Ba2SrCaSe4 (Cmmm)

Ba2SrCaSe4 was derived from Ba3CaSe4 (Cmmm) by replacing 33.3% of the Ba by Sr in an ordered pattern.

The geometry is from HSE06 (our DFT code, 420 eV cutoff) under symmetry constraints. Single-point runs followed with G0W0@HSE06 (VASP). Values from r2SCAN (our DFT code) and the hybrid PBEsol0+SOC (our DFT code) follow a separate relaxation.

Computing times, on virtual CPUs of a shared Intel Xeon server
Method | k-points | One run
HSE06 (our DFT code) | 3×3×5 | 63 s on 2 CPUs
r2SCAN (our DFT code) | 4×4×6 | 4.1 min on 1 CPU
SCAN (GPAW) | 4×4×6 | not given
SCAN+rVV10 (VASP) | 4×4×6 | not given
PBEsol0+SOC (our DFT code) | 2×2×4 | 2.4 min on 4 CPUs
G0W0@HSE06 (VASP) | 2×2×4 | not given
evGW@r2SCAN (VASP) | 2×2×4 | not given
One run is the wall time to compute the 8-atom cell from scratch, at fixed geometry with those k-points, plus any analysis of its bands, orbitals and charges, which differs between methods. Semilocal runs correct the energies, forces and stresses of HSE06 (our DFT code) and PBEsol0+SOC (our DFT code) for a coarse k-mesh, and a single run's time leaves them out.

The G0W0@HSE06 gap is rough, as its basis and k-mesh aren't fully converged. PBEsol0 is a global hybrid on PBEsol.

Band gap (eV): HSE06 gives 2.89, G0W0@HSE06 gives 3.49, r2SCAN gives 2.44, PBEsol0+SOC gives 3.24
Formation energy (eV/atom): HSE06 gives −2.201, r2SCAN gives −2.300
Volume per atom (Å³): HSE06 gives 32.85, r2SCAN gives 32.95, PBEsol0+SOC gives 31.80
Harmonic-mean hole mass (m_e): r2SCAN gives 0.49

In HSE06 the gap is direct. evGW@r2SCAN tends to overestimate gaps. The self-consistent evGW@r2SCAN in the program VASP gives a band gap of 3.74 eV.

At 0 K, HSE06 finds no imaginary vibration at the zone centre. Its HSE06 energy of mixing from Ba3CaSe4 and Sr3CaSe4 in the Cmmm structure is +32 meV/atom.

The crystal is orthorhombic (Cmmm). Its primitive cell in POSCAR format:
Ba2SrCaSe4
1.0
4.5301 -6.4013 0
4.5301 6.4013 0
0 0 4.531
Ca Se Sr Ba
1 4 1 2
Direct
0.5 0.5 0
0.2575 0.2575 0.5
0.7425 0.7425 0.5
0.7455 0.2545 0
0.2545 0.7455 0
0 0 0
0 0.5 0.5
0.5 0 0.5

Ba has 6 Se at 3.20 Å; Sr has 6 Se at 3.25 to 3.26 Å; Ca has 6 Se at 3.14 to 3.16 Å.